Computed properties of Mg6NAsBi2 (Fm-3m)

The starting structure is a calculated one from the Alexandria database (agm002164642).

Method
r2SCAN: meta-GGA DFT (VASP), gave the structure
PBEsol: plane-wave DFT (VASP), relaxed for itself
MACE-MPA-0: machine-learned potential, relaxed for itself

Computing times, on virtual CPUs of a shared Intel Xeon server
Method | k-points | One run
r2SCAN (VASP) | 6×6×6 | not given
r2SCAN (GPAW) | 6×6×6 | 5.8 min on 8 CPUs
PBEsol (VASP) | 6×6×6 | not given
TASK (GPAW) | 6×6×6 | 4.5 min on 6 CPUs
ωB97X (VASP) | 3×3×3 | not given
HSE06 (VASP) | 3×3×3 | not given
MACE-MPA-0 | n/a | under 1 s on 1 CPU
One run is the wall time to compute the 10-atom cell from scratch, at fixed geometry with those k-points, plus any analysis of its bands, orbitals and charges, which differs between methods.

A machine-learned potential finds that this structure, once disturbed, distorts and gains at least 12 meV per atom. Spin-orbit coupling is left out of the properties listed below, though the crystal holds Bi.

Structure
data_Mg6NAsBi2
_symmetry_space_group_name_H-M 'Fm-3m'
_symmetry_Int_Tables_number 225
_cell_length_a 9.356
_cell_length_b 9.356
_cell_length_c 9.356
_cell_angle_alpha 90
_cell_angle_beta 90
_cell_angle_gamma 90
loop_
_atom_site_label
_atom_site_fract_x
_atom_site_fract_y
_atom_site_fract_z
N1 0 0 0.5
Mg1 0 0 0.2732
As1 0 0 0
Bi1 0.25 0.25 0.25

Stability
At 0 K, MACE-MPA-0 finds it unstable, with imaginary vibration at the zone centre (down to 75i cm⁻¹).

Properties
Property | Method and value
Band gap (eV) | r2SCAN gives 0.71, PBEsol gives 0.18
Formation energy (eV/atom) | r2SCAN gives −0.555, PBEsol gives −0.484, MACE-MPA-0 gives −0.407
Volume per atom (Å³) | r2SCAN gives 20.47, PBEsol gives 20.45, MACE-MPA-0 gives 21.28
Bulk modulus (GPa) | MACE-MPA-0 gives 54
Harmonic-mean electron mass (m_e) | r2SCAN gives 0.046
Harmonic-mean hole mass (m_e) | r2SCAN gives 0.11

In r2SCAN the gap is direct; the valence edge is mainly Bi p; the conduction edge is mainly Bi s and Mg s. ωB97X typically makes a semiconductor's gap 4.2 eV too wide. The hybrid ωB97X in the program VASP disagrees on the band gap, giving 4.11 eV. TASK in the program GPAW disagrees on the band gap, giving 1.77 eV.